Relaxed structures: NbPd6Cu

Biaxial strain was applied to NbPd6Cu in the (010) plane. Positive strain is tensile. Indices refer to the conventional cell of the ordered crystal (Amm2). On the cubic axes of the simpler crystal in which Cu and Nb aren't told apart, (010) is of the type {110}. The atoms and the rest of the lattice relaxed, so that the only stress is the imposed one.

NbPd6Cu (Amm2), relaxed in HSE06:
{"group": "Amm2", "cell": {"a": 7.739, "b": 5.533, "c": 16.578}, "sites": [["Cu", "2a", 0, 0, 0.9976], ["Cu", "2b", 0.5, 0, 0.336], ["Cu", "2b", 0.5, 0, 0.9993], ["Nb", "2a", 0, 0, 0.3397], ["Nb", "2a", 0, 0, 0.6682], ["Nb", "2b", 0.5, 0, 0.6606], ["Pd", "2a", 0, 0, 0.1714], ["Pd", "2a", 0, 0, 0.5014], ["Pd", "2a", 0, 0, 0.8297], ["Pd", "2b", 0.5, 0, 0.1653], ["Pd", "2b", 0.5, 0, 0.5011], ["Pd", "2b", 0.5, 0, 0.8316], ["Pd", "8f", 0.245, 0.2485, 0.4155], ["Pd", "8f", 0.2478, 0.2487, 0.5847], ["Pd", "8f", 0.2517, 0.2491, 0.7493]]}

NbPd6Cu (Amm2), +1% biaxial strain in the (010) plane, relaxed in r2SCAN:
{"group": "Amm2", "cell": {"a": 7.818, "b": 5.479, "c": 16.728}, "sites": [["Cu", "2a", 0, 0, 0.9966], ["Cu", "2b", 0.5, 0, 0.3363], ["Cu", "2b", 0.5, 0, 0.9997], ["Nb", "2a", 0, 0, 0.3385], ["Nb", "2a", 0, 0, 0.668], ["Nb", "2b", 0.5, 0, 0.661], ["Pd", "2a", 0, 0, 0.1707], ["Pd", "2a", 0, 0, 0.5007], ["Pd", "2a", 0, 0, 0.8304], ["Pd", "2b", 0.5, 0, 0.1658], ["Pd", "2b", 0.5, 0, 0.5006], ["Pd", "2b", 0.5, 0, 0.8328], ["Pd", "8f", 0.2474, 0.2494, 0.416], ["Pd", "8f", 0.2478, 0.25, 0.584], ["Pd", "8f", 0.2525, 0.2499, 0.7497]]}

NbPd6Cu (Amm2), +1% biaxial strain in the (010) plane, relaxed in PBEsol:
{"group": "Amm2", "cell": {"a": 7.774, "b": 5.435, "c": 16.595}, "sites": [["Cu", "2a", 0, 0, 0.003], ["Cu", "2b", 0.5, 0, 0.0003], ["Cu", "2b", 0.5, 0, 0.6641], ["Nb", "2a", 0, 0, 0.3323], ["Nb", "2a", 0, 0, 0.6622], ["Nb", "2b", 0.5, 0, 0.3383], ["Pd", "2a", 0, 0, 0.169], ["Pd", "2a", 0, 0, 0.4995], ["Pd", "2a", 0, 0, 0.83], ["Pd", "2b", 0.5, 0, 0.1669], ["Pd", "2b", 0.5, 0, 0.4997], ["Pd", "2b", 0.5, 0, 0.834], ["Pd", "8f", 0.2482, 0.2495, 0.5838], ["Pd", "8f", 0.2484, 0.25, 0.9162], ["Pd", "8f", 0.2522, 0.25, 0.7502]]}

NbPd6Cu (Amm2), +1% biaxial strain in the (010) plane, relaxed in HSE06:
{"group": "Amm2", "cell": {"a": 7.816, "b": 5.489, "c": 16.744}, "sites": [["Cu", "2a", 0, 0, 0.0026], ["Cu", "2b", 0.5, 0, 0.0006], ["Cu", "2b", 0.5, 0, 0.6637], ["Nb", "2a", 0, 0, 0.3318], ["Nb", "2a", 0, 0, 0.6596], ["Nb", "2b", 0.5, 0, 0.3398], ["Pd", "2a", 0, 0, 0.1711], ["Pd", "2a", 0, 0, 0.4985], ["Pd", "2a", 0, 0, 0.828], ["Pd", "2b", 0.5, 0, 0.1689], ["Pd", "2b", 0.5, 0, 0.4985], ["Pd", "2b", 0.5, 0, 0.8344], ["Pd", "8f", 0.2444, 0.2486, 0.5848], ["Pd", "8f", 0.2477, 0.2487, 0.415], ["Pd", "8f", 0.2514, 0.2491, 0.2508]]}

NbPd6Cu (Amm2), +2% biaxial strain in the (010) plane, relaxed in r2SCAN:
{"group": "Amm2", "cell": {"a": 7.895, "b": 5.438, "c": 16.894}, "sites": [["Cu", "2a", 0, 0, 0.9962], ["Cu", "2b", 0.5, 0, 0.3365], ["Cu", "2b", 0.5, 0, 0.9998], ["Nb", "2a", 0, 0, 0.3392], ["Nb", "2a", 0, 0, 0.668], ["Nb", "2b", 0.5, 0, 0.6606], ["Pd", "2a", 0, 0, 0.1715], ["Pd", "2a", 0, 0, 0.5007], ["Pd", "2a", 0, 0, 0.8295], ["Pd", "2b", 0.5, 0, 0.166], ["Pd", "2b", 0.5, 0, 0.501], ["Pd", "2b", 0.5, 0, 0.8324], ["Pd", "8f", 0.247, 0.2494, 0.4158], ["Pd", "8f", 0.2475, 0.25, 0.5843], ["Pd", "8f", 0.2524, 0.2499, 0.7496]]}

NbPd6Cu (Amm2), +2% biaxial strain in the (010) plane, relaxed in PBEsol:
{"group": "Amm2", "cell": {"a": 7.851, "b": 5.396, "c": 16.76}, "sites": [["Cu", "2a", 0, 0, 0.0033], ["Cu", "2b", 0.5, 0, 0.0003], ["Cu", "2b", 0.5, 0, 0.6638], ["Nb", "2a", 0, 0, 0.3324], ["Nb", "2a", 0, 0, 0.6616], ["Nb", "2b", 0.5, 0, 0.3386], ["Pd", "2a", 0, 0, 0.1698], ["Pd", "2a", 0, 0, 0.4995], ["Pd", "2a", 0, 0, 0.8293], ["Pd", "2b", 0.5, 0, 0.1673], ["Pd", "2b", 0.5, 0, 0.4993], ["Pd", "2b", 0.5, 0, 0.8337], ["Pd", "8f", 0.2479, 0.2495, 0.584], ["Pd", "8f", 0.2481, 0.25, 0.9159], ["Pd", "8f", 0.2521, 0.25, 0.2503]]}

NbPd6Cu (Amm2), +2% biaxial strain in the (010) plane, relaxed in HSE06:
{"group": "Amm2", "cell": {"a": 7.894, "b": 5.45, "c": 16.909}, "sites": [["Cu", "2a", 0, 0, 0.9971], ["Cu", "2b", 0.5, 0, 0.3364], ["Cu", "2b", 0.5, 0, 0.9994], ["Nb", "2a", 0, 0, 0.3413], ["Nb", "2a", 0, 0, 0.6681], ["Nb", "2b", 0.5, 0, 0.6598], ["Pd", "2a", 0, 0, 0.1727], ["Pd", "2a", 0, 0, 0.5017], ["Pd", "2a", 0, 0, 0.828], ["Pd", "2b", 0.5, 0, 0.1659], ["Pd", "2b", 0.5, 0, 0.5019], ["Pd", "2b", 0.5, 0, 0.8306], ["Pd", "8f", 0.2438, 0.2486, 0.4149], ["Pd", "8f", 0.2475, 0.2487, 0.5854], ["Pd", "8f", 0.2511, 0.249, 0.749]]}

NbPd6Cu (Amm2), +3% biaxial strain in the (010) plane, relaxed in r2SCAN:
{"group": "Amm2", "cell": {"a": 7.973, "b": 5.401, "c": 17.059}, "sites": [["Cu", "2a", 0, 0, 0.9958], ["Cu", "2b", 0.5, 0, 0.3367], ["Cu", "2b", 0.5, 0, 0.9999], ["Nb", "2a", 0, 0, 0.34], ["Nb", "2a", 0, 0, 0.6678], ["Nb", "2b", 0.5, 0, 0.6602], ["Pd", "2a", 0, 0, 0.1726], ["Pd", "2a", 0, 0, 0.5007], ["Pd", "2a", 0, 0, 0.8284], ["Pd", "2b", 0.5, 0, 0.1662], ["Pd", "2b", 0.5, 0, 0.5015], ["Pd", "2b", 0.5, 0, 0.832], ["Pd", "8f", 0.2467, 0.2494, 0.4155], ["Pd", "8f", 0.2471, 0.25, 0.0847], ["Pd", "8f", 0.2524, 0.2498, 0.7494]]}

NbPd6Cu (Amm2), +3% biaxial strain in the (010) plane, relaxed in PBEsol:
{"group": "Amm2", "cell": {"a": 7.928, "b": 5.361, "c": 16.924}, "sites": [["Cu", "2a", 0, 0, 0.0037], ["Cu", "2b", 0.5, 0, 0.0003], ["Cu", "2b", 0.5, 0, 0.6636], ["Nb", "2a", 0, 0, 0.3325], ["Nb", "2a", 0, 0, 0.6608], ["Nb", "2b", 0.5, 0, 0.339], ["Pd", "2a", 0, 0, 0.1707], ["Pd", "2a", 0, 0, 0.4995], ["Pd", "2a", 0, 0, 0.8285], ["Pd", "2b", 0.5, 0, 0.1677], ["Pd", "2b", 0.5, 0, 0.4989], ["Pd", "2b", 0.5, 0, 0.8335], ["Pd", "8f", 0.2476, 0.2496, 0.5842], ["Pd", "8f", 0.2478, 0.2499, 0.9156], ["Pd", "8f", 0.252, 0.25, 0.2505]]}

NbPd6Cu (Amm2), +3% biaxial strain in the (010) plane, relaxed in HSE06:
{"group": "Amm2", "cell": {"a": 7.971, "b": 5.414, "c": 17.075}, "sites": [["Cu", "2a", 0, 0, 0.0032], ["Cu", "2b", 0.5, 0, 0.0004], ["Cu", "2b", 0.5, 0, 0.6635], ["Nb", "2a", 0, 0, 0.3321], ["Nb", "2a", 0, 0, 0.6576], ["Nb", "2b", 0.5, 0, 0.3405], ["Pd", "2a", 0, 0, 0.1731], ["Pd", "2a", 0, 0, 0.4981], ["Pd", "2a", 0, 0, 0.8264], ["Pd", "2b", 0.5, 0, 0.1699], ["Pd", "2b", 0.5, 0, 0.4977], ["Pd", "2b", 0.5, 0, 0.8337], ["Pd", "8f", 0.2431, 0.2486, 0.5855], ["Pd", "8f", 0.2474, 0.2488, 0.4142], ["Pd", "8f", 0.251, 0.2491, 0.2513]]}

NbPd6Cu (Amm2), +3% biaxial strain in the (010) plane, other dimensions held, relaxed in r2SCAN:
{"group": "Amm2", "cell": {"a": 7.973, "b": 5.525, "c": 17.059}, "sites": [["Cu", "2a", 0, 0, 0.0043], ["Cu", "2b", 0.5, 0, 0.0002], ["Cu", "2b", 0.5, 0, 0.6632], ["Nb", "2a", 0, 0, 0.3317], ["Nb", "2a", 0, 0, 0.6603], ["Nb", "2b", 0.5, 0, 0.3399], ["Pd", "2a", 0, 0, 0.1714], ["Pd", "2a", 0, 0, 0.499], ["Pd", "2a", 0, 0, 0.8273], ["Pd", "2b", 0.5, 0, 0.1683], ["Pd", "2b", 0.5, 0, 0.4984], ["Pd", "2b", 0.5, 0, 0.8341], ["Pd", "8f", 0.2453, 0.2487, 0.5847], ["Pd", "8f", 0.2472, 0.249, 0.415], ["Pd", "8f", 0.252, 0.2493, 0.2508]]}

NbPd6Cu (Amm2), +3% biaxial strain in the (010) plane, other dimensions held, relaxed in PBEsol:
{"group": "Amm2", "cell": {"a": 7.928, "b": 5.48, "c": 16.924}, "sites": [["Cu", "2a", 0, 0, 0.9963], ["Cu", "2b", 0.5, 0, 0.3364], ["Cu", "2b", 0.5, 0, 0.9996], ["Nb", "2a", 0, 0, 0.3388], ["Nb", "2a", 0, 0, 0.6679], ["Nb", "2b", 0.5, 0, 0.661], ["Pd", "2a", 0, 0, 0.1715], ["Pd", "2a", 0, 0, 0.5007], ["Pd", "2a", 0, 0, 0.8295], ["Pd", "2b", 0.5, 0, 0.1663], ["Pd", "2b", 0.5, 0, 0.5011], ["Pd", "2b", 0.5, 0, 0.8321], ["Pd", "8f", 0.2466, 0.2489, 0.4156], ["Pd", "8f", 0.2479, 0.2492, 0.5846], ["Pd", "8f", 0.2516, 0.2495, 0.7494]]}

NbPd6Cu (Amm2), +3% biaxial strain in the (010) plane, other dimensions held, relaxed in HSE06:
{"group": "Amm2", "cell": {"a": 7.971, "b": 5.533, "c": 17.075}, "sites": [["Cu", "2a", 0, 0, 0.9968], ["Cu", "2b", 0.5, 0, 0.3366], ["Cu", "2b", 0.5, 0, 0.9997], ["Nb", "2a", 0, 0, 0.342], ["Nb", "2a", 0, 0, 0.6686], ["Nb", "2b", 0.5, 0, 0.6592], ["Pd", "2a", 0, 0, 0.174], ["Pd", "2a", 0, 0, 0.5022], ["Pd", "2a", 0, 0, 0.8269], ["Pd", "2b", 0.5, 0, 0.1658], ["Pd", "2b", 0.5, 0, 0.5026], ["Pd", "2b", 0.5, 0, 0.8299], ["Pd", "8f", 0.2415, 0.2476, 0.4142], ["Pd", "8f", 0.2473, 0.2475, 0.5861], ["Pd", "8f", 0.2509, 0.2483, 0.7486]]}
